Trigonal TaNb2WSi4 from first principles

This crystal was built from TaNb2WC4 (R3m; itself made from TaC by substitution) by replacing C by Si.

VASP relaxed the cell in PBE, with PBE PAW potentials (Si, Nb_sv, Ta_pv, W_sv), a 520 eV cutoff, Gaussian smearing of 0.1 eV. A copy was also relaxed with the machine-learned potential PET-OMAD-S.

Computing times, on virtual CPUs of a shared server
Method | k-points | One run
PBE (VASP) | 12×12×12 | 3.1 min on 6 CPUs
PET-OMAD-S | n/a | under 1 s on 1 CPU
One run is the wall time to compute the 8-atom cell from scratch, at fixed geometry with those k-points, plus any analysis of its bands, orbitals and charges, which differs between methods.

A machine-learned potential finds that this structure, once disturbed, distorts and gains at least 374 meV per atom. The density of states is a broadened average over interpolated bands, and can be 20% or more from the value at the Fermi level itself.

The crystal is trigonal (R3m). Its primitive cell in POSCAR format:
TaNb2WSi4
1.0
-3.6328 0 0
1.8164 -3.1461 0
1.8164 1.0487 11.7542
Si Nb Ta W
4 2 1 1
Direct
0.2448 0.1224 0.3673
0.7481 0.8741 0.6222
0.2516 0.6258 0.8774
0.7552 0.3776 0.1328
0.9981 0.9991 0.9972
0.5041 0.2521 0.7562
0.9927 0.4964 0.4891
0.5052 0.7526 0.2578

Property | Method and value
Formation energy (eV/atom) | PBE gives 0.011, PET-OMAD-S gives −0.046
Volume per atom (Å³) | PBE gives 16.79, PET-OMAD-S gives 16.28
Bulk modulus (GPa) | PET-OMAD-S gives 162
Density of states at E_F (states/eV per atom) | PBE gives 0.51

It has no band gap in PBE, and the states at the Fermi level are mainly Nb d and W d.

At 0 K, PET-OMAD-S finds it unstable, with imaginary vibration in a supercell of 32 atoms (down to 124i cm⁻¹).